Computed properties of Ag4I3Br (I-42m)

Ag4I3Br was built from Ag4Cl3Br (I-42m) by replacing Cl by I.

Method
We optimised the atoms and lattice with plane-wave r2SCAN in our DFT code, keeping the symmetry. We then ran the hybrid HSE06 (our DFT code) on the result. For comparison we relaxed it with PBEsol (our DFT code) and the machine-learned potential SevenNet-0.

Computing times, on virtual CPUs of a shared AMD EPYC server
Method | k-points | One run
r2SCAN (our DFT code) | 6×6×6 | 93 s on 1 CPU
PBEsol (our DFT code) | 6×6×6 | 64 s on 1 CPU
r2SCAN+D3(BJ) (our DFT code) | 6×6×6 | 45 s on 1 CPU
MGGAC (VASP) | 6×6×6 | not given
HSE06 (our DFT code) | 3×3×3 | 35 s on 2 CPUs
HISS (our DFT code) | 3×3×3 | 40 s on 2 CPUs
SevenNet-0 | n/a | under 1 s on 1 CPU
One run is the wall time to compute the 8-atom cell from scratch, at fixed geometry with those k-points, plus any analysis of its bands, orbitals and charges, which differs between methods.

Spin-orbit coupling is left out of the properties listed below, though the crystal holds I. The formation energy's elemental references include the Br2 molecule and the I2 molecule.

Structure
data_Ag4I3Br
_symmetry_space_group_name_H-M 'I-42m'
_symmetry_Int_Tables_number 121
_cell_length_a 6.496
_cell_length_b 6.496
_cell_length_c 12.978
_cell_angle_alpha 90
_cell_angle_beta 90
_cell_angle_gamma 90
loop_
_atom_site_label
_atom_site_fract_x
_atom_site_fract_y
_atom_site_fract_z
I1 0 0 0.5
I2 0 0.5 0.25
Br1 0 0 0
Ag1 0.2429 0.2429 0.1219

Ag has 1 Br at 2.73 and 3 I at 2.84 Å.

Stability
At 0 K, r2SCAN finds no imaginary vibration at the zone centre, though PBEsol finds a vibration that is very soft or unstable.

Properties
Band gap (eV): r2SCAN gives 1.74, HSE06 gives 2.46, PBEsol gives 1.11
Formation energy (eV/atom): r2SCAN gives −0.449, PBEsol gives −0.356, SevenNet-0 gives −0.409
Volume per atom (Å³): r2SCAN gives 34.23, PBEsol gives 32.35, SevenNet-0 gives 35.27
Mean static permittivity: r2SCAN gives 6.6
Bulk modulus (GPa): PBEsol gives 35, SevenNet-0 gives 23
Harmonic-mean electron mass (m_e): r2SCAN gives 0.214, PBEsol gives 0.157

In r2SCAN the gap is direct; the valence edge is mainly I p and Ag d; the conduction edge is mainly Ag s. The tight-binding model GFN1-xTB disagrees on the harmonic-mean electron mass, giving 0.412 m_e.